Computed properties of Cd5Zn5S2Se8 (Cm)

The starting structure is that of Zn5SSe4 (R3m), with half of the Zn replaced by Cd in one ordered arrangement.

Method
We optimised the atoms and lattice with plane-wave PBE in VASP, keeping the symmetry. We then ran GLLB-SC (GPAW) on the result. For comparison we relaxed it with the machine-learned potential PET-MAD-S 1.6.

Computing times, on virtual CPUs of a shared server
Method | k-points | One run
PBE (VASP) | 5×3×5 | not given
GLLB-SC (GPAW) | 5×3×5 | 6.7 min on 8 CPUs
PET-MAD-S 1.6 | n/a | under 1 s on 1 CPU
One run is the wall time to compute the 20-atom cell from scratch, at fixed geometry with those k-points, plus any analysis of its bands, orbitals and charges, which differs between methods.

The formation energy's elemental references include the S8 molecule.

Structure
The crystal is monoclinic (Cm). Its primitive cell in extended XYZ format, in Å:
20
Lattice="0 4.1672 0 -0.5014 0 7.2304 17.145 -2.0836 0.028" pbc="T T T"
S 2.654 0 0.324
S 2.155 2.084 3.664
Zn 3.202 2.084 1.491
Zn 6.517 0 2.879
Zn 13.705 2.084 2.22
Zn -0.199 2.084 3.587
Zn 13.419 0 5.771
Se 5.697 2.084 1.756
Se 9.006 0 3.033
Se 13.069 0 0.937
Se 16.165 2.084 2.485
Se 5.543 0 5.142
Se 8.972 2.084 6.721
Se 12.692 2.084 4.529
Se 15.907 0 5.868
Cd 0.101 0 0.032
Cd 10.41 0 0.786
Cd 2.89 0 5.036
Cd 6.324 2.084 6.575
Cd 10.011 2.084 4.311

Properties
Property | Method and value
Band gap (eV) | PBE gives 0.64, GLLB-SC gives 1.50
Formation energy (eV/atom) | PBE gives −0.651, PET-MAD-S 1.6 gives −0.816
Volume per atom (Å³) | PBE gives 25.83, PET-MAD-S 1.6 gives 24.93
Bulk modulus (GPa) | PET-MAD-S 1.6 gives 55

In PBE the gap is direct; the valence edge is mainly Se p; the conduction edge is mainly Zn s, Se s and Cd s.

Stability
At 0 K, PET-MAD-S 1.6 finds no imaginary vibration in a supercell of 40 atoms.